Ta6W5Nb (Immm)

Ta6W5Nb was built from Ta6W5Mo (Immm) by replacing Mo by Nb.

Structure relaxed by r2SCAN in a DFT program. Relaxed separately: the hybrid HSE06, PBEsol and the machine-learned potential MACE-MPA-0.

Computing times, on virtual CPUs of a shared AMD EPYC server
Method | k-points | One run
r2SCAN | 7×7×7 | 2.8 min on 1 CPU
PBEsol | 7×7×7 | 80 s on 1 CPU
r2SCAN+rVV10 | 7×7×7 | 94 s on 1 CPU
HSE06 | 7×7×7 | 53 s on 16 CPUs
HISS | 7×7×7 | 58 s on 16 CPUs
MACE-MPA-0 | n/a | under 1 s on 1 CPU
One run is the wall time to compute the 12-atom cell from scratch, at fixed geometry with those k-points, plus any analysis of its bands, orbitals and charges, which differs between methods.

r2SCAN: This metal's shear constants change too much with the k-mesh or smearing to give. HSE06 tends to make a metal's bands too wide and its moments too large, so a GGA is often nearer to measurement. The density of states is a broadened average over interpolated bands, and can be 20% or more from the value at the Fermi level itself.

Property | r2SCAN | HSE06 | PBEsol | MACE-MPA-0
Formation energy (eV/atom) | −0.078 | −0.075 | −0.082 | −0.089
Volume per atom (Å³) | 16.98 | 16.92 | 16.68 | 17.29
Bulk modulus (GPa) | 244 | n/a | 249 | 269
Density of states within 0.4 eV of E_F (states/eV per atom) | 0.84 | 0.73 | 0.85 | n/a
Shear modulus (GPa) | n/a | n/a | 71 | 79
Debye temperature from elasticity (K) | n/a | n/a | 265 | 282
Highest phonon at Γ (cm⁻¹) | n/a | n/a | 222 | 205

It has no band gap in r2SCAN, and the states at the Fermi level are mainly W d and Ta d. It has none in HSE06 or HISS either.

At 0 K, PBEsol finds no imaginary vibration at the zone centre.

{"space_group": "Immm (No. 71)", "abc_angstrom": [4.582, 6.473, 13.738], "angles": [90, 90, 90], "sites": [["Nb", "2c", 0, 0, 0.5], ["Ta", "4g", 0, 0.2467, 0], ["Ta", "8l", 0, 0.2517, 0.3319], ["W", "2b", 0.5, 0, 0], ["W", "4i", 0, 0, 0.167], ["W", "4j", 0, 0.5, 0.1662]]}